TiMoCN (I-4m2)

TiMoCN was modelled from TiNbCN (I-4m2; itself made from TiNbN2 by substitution) by replacing Nb by Mo.

Method
r2SCAN: meta-GGA DFT (our DFT code), gave the structure
HSE06: hybrid DFT (our DFT code), at the r2SCAN geometry
PBEsol: plane-wave DFT (our DFT code), relaxed for itself

Computing times, on virtual CPUs of a shared AMD EPYC server
Method | k-points | One run
r2SCAN (our DFT code) | 11×11×11 | 59 s on 1 CPU
r2SCAN (VASP) | 11×11×11 | not given
PBEsol (our DFT code) | 11×11×11 | 42 s on 1 CPU
HSE06 (our DFT code) | 9×9×9 | 60 s on 6 CPUs
HSE03 (our DFT code) | 9×9×9 | 49 s on 6 CPUs
One run is the wall time to compute the 8-atom cell from scratch, at fixed geometry with those k-points, plus any analysis of its bands, orbitals and charges, which differs between methods.

A machine-learned potential finds that this structure, once disturbed, distorts and gains at least 9 meV per atom. The formation energy's elemental references include diamond-cubic C. HSE06 tends to make a metal's bands too wide and its moments too large, so a GGA is often nearer to measurement. The density of states is a broadened average over interpolated bands, and can be 20% or more from the value at the Fermi level itself.

Structure
The crystal is tetragonal (I-4m2). Its primitive cell in POSCAR format:
TiMoCN
1.0
-2.153 2.153 4.2961
2.153 -2.153 4.2961
2.153 2.153 -4.2961
C N Ti Mo
2 2 2 2
Direct
0.7543 0.7543 0
0.2457 0.2457 0
0.9949 0.4949 0.5
0.5051 0.0051 0.5
0 0 0
0.75 0.25 0.5
0.25 0.75 0.5
0.5 0.5 0

Stability
At 0 K, PBEsol finds no imaginary vibration at the zone centre, though the machine-learned potential PET-MAD-S 1.6 finds it unstable, with imaginary vibration at the zone centre (down to 192i cm⁻¹).

Properties
Property | Method and value
Formation energy (eV/atom) | r2SCAN gives −0.817, PBEsol gives −0.819
Volume per atom (Å³) | r2SCAN gives 9.96, PBEsol gives 9.75
Bulk modulus (GPa) | PBEsol gives 327
Density of states at E_F (states/eV per atom) | r2SCAN gives 0.56, HSE06 gives 0.44, PBEsol gives 0.56
Shear modulus (GPa) | PBEsol gives 150
Debye temperature from elasticity (K) | PBEsol gives 708

It has no band gap in r2SCAN, and the states at the Fermi level are mainly Mo d and Ti d. It has none in HSE06 or HSE03 either.